Relaxed structures: Li2MgCl4

In Li2MgCl4, one Mg atom in 4 was replaced by Ca, Zn or Sb. All runs used one cell of 28 atoms, in which the atoms and the lattice relaxed.

Li2MgCl4 (Cmmm), relaxed in r2SCAN (VASP):
{"group": "Cmmm", "cell": {"a": 7.238, "b": 10.295, "c": 3.615}, "sites": [["Cl", "4g", 0.237, 0.5, 0], ["Cl", "4j", 0, 0.2591, 0.5], ["Li", "4e", 0.25, 0.25, 0], ["Mg", "2c", 0, 0.5, 0.5]]}

Ca substituting for Mg in Li2MgCl4 (Cmmm), 1 in 4, relaxed in r2SCAN (VASP):
{"group": "Immm", "cell": {"a": 7.261, "b": 10.402, "c": 14.705}, "sites": [["Ca", "2b", 0, 0.5, 0.5], ["Cl", "4g", 0, 0.2596, 0], ["Cl", "4h", 0, 0.2435, 0.5], ["Cl", "8l", 0, 0.2612, 0.2499], ["Cl", "8m", 0.2347, 0.5, 0.1235], ["Cl", "8m", 0.2472, 0.5, 0.3643], ["Li", "16o", 0.2488, 0.2522, 0.1265], ["Mg", "2d", 0, 0.5, 0], ["Mg", "4j", 0, 0.5, 0.2469]]}

Ca substituting for Mg in Li2MgCl4 (Cmmm), 1 in 4, relaxed in PBEsol (GPAW):
{"group": "Immm", "cell": {"a": 7.239, "b": 10.356, "c": 14.645}, "sites": [["Ca", "2b", 0, 0.5, 0.5], ["Cl", "4g", 0, 0.259, 0], ["Cl", "4h", 0, 0.2437, 0.5], ["Cl", "8l", 0, 0.2605, 0.2499], ["Cl", "8m", 0.2358, 0.5, 0.1235], ["Cl", "8m", 0.2474, 0.5, 0.3649], ["Li", "16o", 0.249, 0.2522, 0.1263], ["Mg", "2d", 0, 0.5, 0], ["Mg", "4j", 0, 0.5, 0.2471]]}

Zn substituting for Mg in Li2MgCl4 (Cmmm), 1 in 4, relaxed in r2SCAN (VASP):
{"group": "Immm", "cell": {"a": 7.239, "b": 10.278, "c": 14.423}, "sites": [["Cl", "4g", 0, 0.2589, 0], ["Cl", "4h", 0, 0.2612, 0.5], ["Cl", "8l", 0, 0.2588, 0.2501], ["Cl", "8m", 0.236, 0.5, 0.3763], ["Cl", "8m", 0.2373, 0.5, 0.1252], ["Li", "16o", 0.2499, 0.2494, 0.1247], ["Mg", "2d", 0, 0.5, 0], ["Mg", "4j", 0, 0.5, 0.2505], ["Zn", "2b", 0, 0.5, 0.5]]}

Zn substituting for Mg in Li2MgCl4 (Cmmm), 1 in 4, relaxed in PBEsol (GPAW):
{"group": "Immm", "cell": {"a": 7.227, "b": 10.245, "c": 14.363}, "sites": [["Cl", "4g", 0, 0.2617, 0], ["Cl", "4h", 0, 0.2584, 0.5], ["Cl", "8l", 0, 0.2581, 0.25], ["Cl", "8m", 0.2357, 0.5, 0.123], ["Cl", "8m", 0.2381, 0.5, 0.3747], ["Li", "16o", 0.2499, 0.2505, 0.1248], ["Mg", "2b", 0, 0.5, 0.5], ["Mg", "4j", 0, 0.5, 0.2493], ["Zn", "2d", 0, 0.5, 0]]}

Sb substituting for Mg in Li2MgCl4 (Cmmm), 1 in 4, spin-polarized, relaxed in r2SCAN (VASP):
{"group": "C2/m", "cell": {"a": 16.511, "b": 10.326, "c": 7.323, "beta": 113.82}, "sites": [["Cl", "4g", 0, 0.2428, 0], ["Cl", "4h", 0, 0.2439, 0.5], ["Cl", "4i", 0.1202, 0, 0.3855], ["Cl", "4i", 0.1208, 0, 0.8498], ["Cl", "4i", 0.1428, 0.5, 0.9143], ["Cl", "4i", 0.1542, 0.5, 0.4324], ["Cl", "8j", 0.2496, 0.2389, 0.7506], ["Li", "8j", 0.1286, 0.2432, 0.8786], ["Li", "8j", 0.1301, 0.2618, 0.3982], ["Mg", "2c", 0, 0, 0.5], ["Mg", "4i", 0.2422, 0, 0.7259], ["Sb", "2b", 0, 0.5, 0]]}

Sb substituting for Mg in Li2MgCl4 (Cmmm), 1 in 4, spin-polarized, relaxed in PBEsol (GPAW):
{"group": "C2/m", "cell": {"a": 16.468, "b": 10.282, "c": 7.28, "beta": 114.45}, "sites": [["Cl", "4g", 0, 0.2423, 0], ["Cl", "4h", 0, 0.244, 0.5], ["Cl", "4i", 0.1196, 0, 0.3825], ["Cl", "4i", 0.1219, 0, 0.852], ["Cl", "4i", 0.1411, 0.5, 0.9098], ["Cl", "4i", 0.1539, 0.5, 0.4324], ["Cl", "8j", 0.2498, 0.2603, 0.2485], ["Li", "8j", 0.1284, 0.2451, 0.8772], ["Li", "8j", 0.1287, 0.2589, 0.3912], ["Mg", "2c", 0, 0, 0.5], ["Mg", "4i", 0.2428, 0, 0.7273], ["Sb", "2b", 0, 0.5, 0]]}
